Crystal record: La2Rh2Au (P4/mbm)

The starting structure is a calculated one from the Alexandria database (agm003010451).

r2SCAN: meta-GGA DFT (our DFT code), gave the structure
HSE06: hybrid DFT (our DFT code), at the r2SCAN geometry
PBEsol: plane-wave DFT (our DFT code), relaxed for itself
HSEsol+SOC: hybrid DFT (our DFT code), at the r2SCAN geometry

Computing times, on virtual CPUs of a shared AMD EPYC server
Method | k-points | One run
r2SCAN (our DFT code) | 4×4×8 | 77 s on 1 CPU
r2SCAN (VASP) | 4×4×8 | not given
PBEsol (our DFT code) | 4×4×8 | 49 s on 1 CPU
r2SCAN+D3(BJ) (our DFT code) | 4×4×8 | 41 s on 1 CPU
HSE06 (our DFT code) | 4×4×8 | 98 s on 6 CPUs
HSEsol+SOC (our DFT code) | 4×4×8 | 3.8 min on 16 CPUs
PBEsol+DMFT (w2dynamics) | 10×6×6 | not given
One run is the wall time to compute the 10-atom cell from scratch, at fixed geometry with those k-points, plus any analysis of its bands, orbitals and charges, which differs between methods. DMFT's k-points and times are for primitive cells, which can have fewer atoms, and one run covers its bands and all the iterations of its loop.

HSE06 tends to make a metal's bands too wide and its moments too large, so a GGA is often nearer to measurement. HSEsol+SOC tends to make a metal's bands too wide and its moments too large, so a GGA is often nearer to measurement. HSEsol is HSE06's screened hybrid on PBEsol in place of PBE. The density of states is a broadened average over interpolated bands, and can be 20% or more from the value at the Fermi level itself.

The crystal is tetragonal (P4/mbm). Its primitive cell in JSON:
{"lattice_angstrom": [[7.5095, 0.0, 0.0], [0.0, 7.5095, 0.0], [0.0, 0.0, 3.947]], "species": ["Rh", "Rh", "Rh", "Rh", "La", "La", "La", "La", "Au", "Au"], "fractional": [[0.3675, 0.8675, 0.5], [0.6325, 0.1325, 0.5], [0.1325, 0.3675, 0.5], [0.8675, 0.6325, 0.5], [0.177, 0.677, 0.0], [0.823, 0.323, 0.0], [0.323, 0.177, 0.0], [0.677, 0.823, 0.0], [0.0, 0.0, 0.5], [0.5, 0.5, 0.5]]}

Property | Method and value
Formation energy (eV/atom) | r2SCAN gives −0.784, PBEsol gives −0.683
Volume per atom (Å³) | r2SCAN gives 22.26, PBEsol gives 21.45
Bulk modulus (GPa) | PBEsol gives 103
Density of states at E_F (states/eV per atom) | r2SCAN gives 0.58, HSE06 gives 0.50, PBEsol gives 0.61, HSEsol+SOC gives 0.49
Shear modulus (GPa) | PBEsol gives 24
Debye temperature from elasticity (K) | PBEsol gives 183

It has no band gap in r2SCAN, and the states at the Fermi level are mainly La d and Rh d. It has none in HSE06 or HSEsol+SOC either. Dynamical mean-field theory (PBEsol+DMFT in w2dynamics; U = 4.5 eV and J = 0.67 eV on Rh d; no 4f states) describes the paramagnet at 600 K. Such results depend on U and J. The paramagnet is a Fermi liquid. It has a mass enhancement of 1.1 and no large unscreened d moment.

At 0 K, PBEsol finds it unstable, with imaginary vibration at the zone centre (down to 57i cm⁻¹).